Relaxed structures from a DFT study of Se on O's site in ZnInGaO4 (R3m); ordered model, (1 Ga + 3 Zn)-coordinated O site, neutral

They can include metastable forms, forms that only their symmetry keeps from distorting, and reference structures, such as a clean host or a free molecule. Many lattices were held, and may come from another functional.

A supercell with the defect (9 Ga, 9 In, 35 O, 1 Se and 9 Zn atoms), relaxed in r2SCAN:
63
Lattice="-4.9757 -8.6182 0 -9.9514 0 0 3.3171 -3.8303 -8.603" pbc="T T T"
Zn -6.624 -9.57 -8.596
Se -3.329 -7.666 -8.304
O -8.305 -10.541 -8.074
O -4.991 -10.597 -8.038
O -1.634 -10.585 -8.033
O 0.063 -7.662 -8.035
O -6.696 -7.643 -8.038
O 1.657 -4.79 -8.047
O -5.009 -4.741 -8.033
O -1.627 -4.734 -8.036
O -6.631 -9.576 -6.176
Ga -11.614 -10.548 -6.06
Ga -8.292 -10.535 -6.108
Ga -4.979 -10.542 -6.072
O -9.963 -9.573 -6.103
Ga -9.952 -7.656 -6.067
Ga -6.641 -7.662 -6.072
Ga -8.292 -4.79 -6.062
Ga -4.989 -4.788 -6.06
Ga -1.653 -4.795 -6.067
O -6.647 -3.84 -6.076
O -3.318 -3.846 -6.104
O -3.317 -9.613 -5.967
Ga -3.309 -7.659 -5.95
O -8.3 -6.697 -6.048
O -5.005 -6.689 -5.967
O -1.627 -6.688 -6.021
O 0.004 -3.844 -6.048
O -3.292 -1.903 -4.172
O -9.97 -7.664 -4.109
O -6.652 -7.716 -4.137
O -3.288 -7.646 -4.066
O -8.282 -4.784 -4.112
O -4.982 -4.76 -4.111
O -1.669 -4.806 -4.109
O -6.612 -1.937 -4.111
O -0.056 -1.905 -4.137
In -13.273 -9.578 -3.111
In -9.942 -9.567 -3.099
In -8.306 -6.717 -3.109
In -4.978 -6.709 -3.111
In -9.969 -3.838 -3.109
In -3.303 -3.829 -3.1
In -6.642 -9.582 -3.043
In -11.598 -6.698 -2.966
In -6.631 -3.83 -3.01
O -6.635 -5.83 -2.085
O -8.366 -2.834 -2.086
O -4.894 -2.828 -2.069
O -11.61 -8.644 -1.985
O -8.294 -8.621 -1.996
O -4.972 -8.618 -2.001
O -9.928 -5.734 -1.972
O -3.337 -5.736 -1.985
O -1.66 -2.876 -1.996
Zn -6.631 -6.104 -0.16
Zn -8.603 -2.69 -0.161
Zn -4.674 -2.699 -0.139
Zn -8.281 -8.631 -0.04
Zn -4.986 -8.623 -0.038
Zn -3.331 -5.74 -0.017
Zn -1.664 -2.856 -0.04
Zn -6.637 -0.016 -0.017

A supercell with the defect (25 Ga, 25 In, 99 O, 1 Se and 25 Zn atoms), relaxed in r2SCAN:
175
Lattice="-8.2929 -4.7879 8.603 0 9.5758 8.603 -8.2929 4.7879 -8.603" pbc="T T T"
Ga -9.95 3.831 -6.086
Ga -6.635 3.831 -6.086
O -8.293 4.788 -6.123
Ga -8.293 6.702 -6.086
O -9.941 3.836 -4.142
O -6.644 3.836 -4.142
O -8.293 6.691 -4.142
In -9.962 1.901 -3.112
In -6.623 1.901 -3.113
In -11.628 4.785 -3.112
In -4.958 4.785 -3.112
In -9.958 7.677 -3.112
In -6.627 7.677 -3.112
In -13.268 1.915 -3.019
In -3.318 1.916 -3.019
In -8.293 4.788 -3.027
In -8.293 10.533 -3.019
O -8.293 2.789 -2.091
O -10.024 5.787 -2.091
O -6.562 5.787 -2.091
O -11.593 2.883 -1.994
O -4.993 2.883 -1.994
O -8.293 8.598 -1.994
Zn -8.293 2.5 -0.155
Zn -10.275 5.932 -0.155
Zn -6.31 5.932 -0.155
Zn -13.267 0.003 -0.004
Zn -3.319 0.003 -0.004
Zn 0 0 0
Zn -11.584 2.888 -0.016
Zn -5.002 2.888 -0.016
Zn -1.661 2.873 -0.004
Zn -8.293 8.587 -0.016
Zn -6.636 11.488 -0.004
Se -8.292 4.788 0.298
O -13.258 1.921 0.547
O -3.327 1.921 0.547
O -8.293 10.522 0.547
O -9.98 1.83 0.563
O -6.605 1.83 0.563
O -11.699 4.806 0.563
O -4.886 4.806 0.563
O -10.011 7.728 0.563
O -6.574 7.729 0.563
Ga -11.608 -0.965 2.53
Ga -8.293 -0.966 2.542
Ga -4.978 -0.965 2.53
O -13.262 0.002 2.513
O -9.95 -0.018 2.535
O -6.636 -0.018 2.536
O -3.323 0.002 2.513
Ga -13.248 1.927 2.508
Ga -9.945 1.901 2.542
Ga -6.641 1.901 2.542
Ga -3.337 1.927 2.508
O -14.922 2.877 2.513
O -11.582 2.889 2.477
O -5.003 2.889 2.477
O -1.663 2.877 2.513
Ga -14.933 4.794 2.53
Ga -11.62 4.801 2.542
Ga -4.966 4.801 2.542
Ga -1.653 4.794 2.53
O -13.283 5.756 2.536
O -3.302 5.756 2.536
Ga -13.276 7.665 2.542
Ga -9.967 7.662 2.542
Ga -6.618 7.663 2.542
Ga -3.309 7.665 2.542
O -11.626 8.626 2.536
O -8.293 8.586 2.477
O -4.959 8.626 2.536
Ga -11.618 10.536 2.53
Ga -8.293 10.51 2.508
Ga -4.968 10.536 2.53
O -9.953 11.484 2.513
O -6.633 11.484 2.513
O -8.293 2.833 2.615
O -9.986 5.765 2.615
O -6.599 5.766 2.615
Ga -8.293 4.788 2.665
O -13.231 1.937 4.445
O -3.355 1.937 4.444
O -8.293 10.49 4.444
O -11.601 -0.974 4.482
O -8.293 -0.964 4.498
O -4.984 -0.974 4.482
O -9.968 1.905 4.503
O -6.618 1.905 4.503
O -14.937 4.803 4.482
O -11.627 4.779 4.503
O -4.959 4.779 4.503
O -1.649 4.803 4.482
O -13.274 7.664 4.499
O -9.952 7.68 4.503
O -6.634 7.68 4.503
O -3.312 7.664 4.499
O -11.628 10.534 4.482
O -4.957 10.534 4.482
O -8.293 4.788 4.551
In -8.293 -2.874 5.569
In -9.951 -0.004 5.561
In -6.635 -0.004 5.561
In -11.609 2.873 5.571
In -8.293 2.855 5.569
In -4.977 2.873 5.571
In -13.272 5.748 5.561
In -3.314 5.748 5.561
In -9.966 5.754 5.569
In -6.619 5.754 5.569
In -14.928 8.619 5.569
In -11.614 8.62 5.561
In -8.293 8.617 5.571
In -4.972 8.62 5.561
In -1.657 8.619 5.569
O -9.952 -1.913 6.63
O -6.634 -1.913 6.63
O -11.613 0.952 6.617
O -8.293 0.952 6.63
O -4.972 0.952 6.617
O -13.275 3.83 6.617
O -9.95 3.831 6.63
O -6.636 3.831 6.63
O -3.311 3.83 6.617
O -14.925 6.702 6.63
O -11.615 6.706 6.63
O -8.293 6.702 6.63
O -4.971 6.706 6.63
O -1.66 6.702 6.63
O -13.266 9.575 6.63
O -9.954 9.581 6.617
O -6.631 9.581 6.617
O -3.319 9.575 6.63
Zn -6.631 -1.915 8.599
Zn -11.54 0.975 8.583
Zn -8.293 0.969 8.598
Zn -5.045 0.974 8.583
Zn -9.939 3.838 8.599
Zn -6.646 3.838 8.599
Zn -13.219 3.882 8.583
Zn -3.366 3.882 8.583
Zn -11.6 6.698 8.598
Zn -8.293 6.689 8.598
Zn -4.985 6.698 8.598
Zn -1.657 6.7 8.599
Zn -9.972 9.508 8.583
Zn -6.614 9.508 8.583
O -8.293 -2.867 9.155
O -9.929 -0.003 9.166
O -6.656 -0.003 9.166
O -11.596 2.881 9.167
O -8.293 2.876 9.172
O -4.99 2.881 9.167
O -9.948 5.744 9.172
O -6.637 5.744 9.172
O -13.26 5.766 9.166
O -3.325 5.766 9.166
O -14.923 8.616 9.155
O -11.624 8.601 9.166
O -8.293 8.602 9.167
O -4.962 8.601 9.166
O -1.663 8.616 9.155
O -8.293 0.966 11.12
Ga -8.293 2.875 11.149
O -9.946 3.833 11.132
O -6.639 3.833 11.132
Ga -9.949 5.745 11.149
Ga -6.636 5.745 11.149
O -11.603 6.699 11.12
O -8.293 6.698 11.132
O -4.983 6.699 11.12
O -8.293 2.871 13.103
O -9.953 5.747 13.103
O -6.632 5.746 13.103
O -8.293 4.788 15.235

A supercell with the defect (9 Ga, 9 In, 35 O, 1 Se and 9 Zn atoms), relaxed in HSE06:
63
Lattice="-4.9688 -8.6062 0 -9.9376 0 0 3.3125 -3.825 -8.6122" pbc="T T T"
Zn -6.613 -9.554 -8.604
Se -3.318 -7.651 -8.286
O -8.29 -10.523 -8.063
O -4.982 -10.578 -8.031
O -1.631 -10.569 -8.027
O -6.684 -7.63 -8.031
O 0.063 -7.646 -8.029
O 1.656 -4.78 -8.041
O -5.001 -4.732 -8.027
O -1.621 -4.727 -8.03
O -6.619 -9.56 -6.159
Ga -11.597 -10.531 -6.055
Ga -8.279 -10.518 -6.101
Ga -4.97 -10.525 -6.065
O -9.948 -9.556 -6.094
Ga -9.937 -7.642 -6.063
Ga -6.631 -7.648 -6.065
Ga -8.28 -4.781 -6.056
Ga -4.98 -4.779 -6.055
Ga -1.649 -4.786 -6.063
O -6.636 -3.832 -6.065
O -3.312 -3.839 -6.095
O -3.311 -9.599 -5.967
O -8.287 -6.685 -6.042
O -4.998 -6.676 -5.967
O -1.622 -6.675 -6.009
O 0.005 -3.836 -6.042
Ga -3.304 -7.646 -5.933
O -3.288 -1.899 -4.165
O -9.952 -7.652 -4.102
O -6.639 -7.698 -4.129
O -3.287 -7.636 -4.057
O -8.272 -4.776 -4.105
O -4.972 -4.756 -4.104
O -1.664 -4.794 -4.102
O -6.604 -1.929 -4.104
O -0.049 -1.901 -4.13
In -13.253 -9.564 -3.101
In -9.927 -9.552 -3.099
In -8.293 -6.705 -3.105
In -4.971 -6.696 -3.101
In -9.953 -3.829 -3.106
In -3.297 -3.822 -3.099
In -6.631 -9.566 -3.047
In -11.579 -6.686 -2.971
In -6.621 -3.823 -3.016
O -6.626 -5.814 -2.085
O -8.349 -2.831 -2.086
O -4.889 -2.823 -2.075
O -11.591 -8.625 -1.989
O -8.279 -8.608 -2
O -4.966 -8.605 -2.003
O -9.915 -5.725 -1.979
O -3.327 -5.727 -1.989
O -1.657 -2.867 -2.001
Zn -6.62 -6.084 -0.154
Zn -8.582 -2.688 -0.155
Zn -4.669 -2.695 -0.142
Zn -8.269 -8.614 -0.035
Zn -4.976 -8.608 -0.033
Zn -3.325 -5.729 -0.013
Zn -1.658 -2.852 -0.035
Zn -6.625 -0.013 -0.013

A supercell with the defect (9 Ga, 9 In, 35 O, 1 Se and 9 Zn atoms), relaxed in PBEsol:
63
Lattice="-4.9748 -8.6167 0 -9.9497 0 0 3.3166 -3.8296 -8.5971" pbc="T T T"
Zn -6.622 -9.566 -8.583
Se -3.327 -7.661 -8.293
O -8.302 -10.537 -8.061
O -4.99 -10.591 -8.026
O -1.629 -10.579 -8.021
O 0.066 -7.66 -8.024
O -6.694 -7.641 -8.026
O 1.659 -4.786 -8.035
O -5.004 -4.734 -8.022
O -1.627 -4.728 -8.025
O -6.628 -9.572 -6.167
Ga -8.289 -10.531 -6.094
Ga -4.975 -10.538 -6.059
O -9.96 -9.569 -6.092
Ga -9.949 -7.652 -6.054
Ga -6.638 -7.658 -6.059
Ga -1.65 -4.792 -6.055
O -6.644 -3.837 -6.065
O -3.316 -3.843 -6.092
Ga -11.61 -10.544 -6.047
O -3.315 -9.611 -5.955
O -8.297 -6.693 -6.035
O -5.004 -6.684 -5.955
O -1.623 -6.684 -6.012
Ga -8.289 -4.787 -6.048
Ga -4.986 -4.784 -6.047
O 0.006 -3.841 -6.035
Ga -3.307 -7.655 -5.937
O -3.291 -1.901 -4.158
O -9.967 -7.66 -4.096
O -6.649 -7.712 -4.123
O -3.285 -7.642 -4.054
O -8.278 -4.78 -4.096
O -4.981 -4.757 -4.097
O -1.667 -4.804 -4.096
O -6.609 -1.936 -4.096
O -0.053 -1.903 -4.124
In -13.27 -9.574 -3.099
In -9.938 -9.563 -3.087
In -8.303 -6.713 -3.095
In -4.976 -6.705 -3.1
In -9.965 -3.835 -3.096
In -3.301 -3.826 -3.087
In -6.64 -9.578 -3.03
In -11.593 -6.694 -2.955
In -6.628 -3.827 -2.994
O -6.632 -5.825 -2.07
O -8.361 -2.831 -2.071
O -4.893 -2.826 -2.055
O -11.607 -8.639 -1.976
O -8.291 -8.617 -1.986
O -4.97 -8.614 -1.992
O -9.924 -5.73 -1.961
O -3.335 -5.733 -1.976
O -1.658 -2.873 -1.986
Zn -6.627 -6.1 -0.145
Zn -8.601 -2.685 -0.147
Zn -4.672 -2.696 -0.126
Zn -8.276 -8.627 -0.032
Zn -4.984 -8.619 -0.032
Zn -3.328 -5.737 -0.011
Zn -1.662 -2.851 -0.032
Zn -6.633 -0.012 -0.011
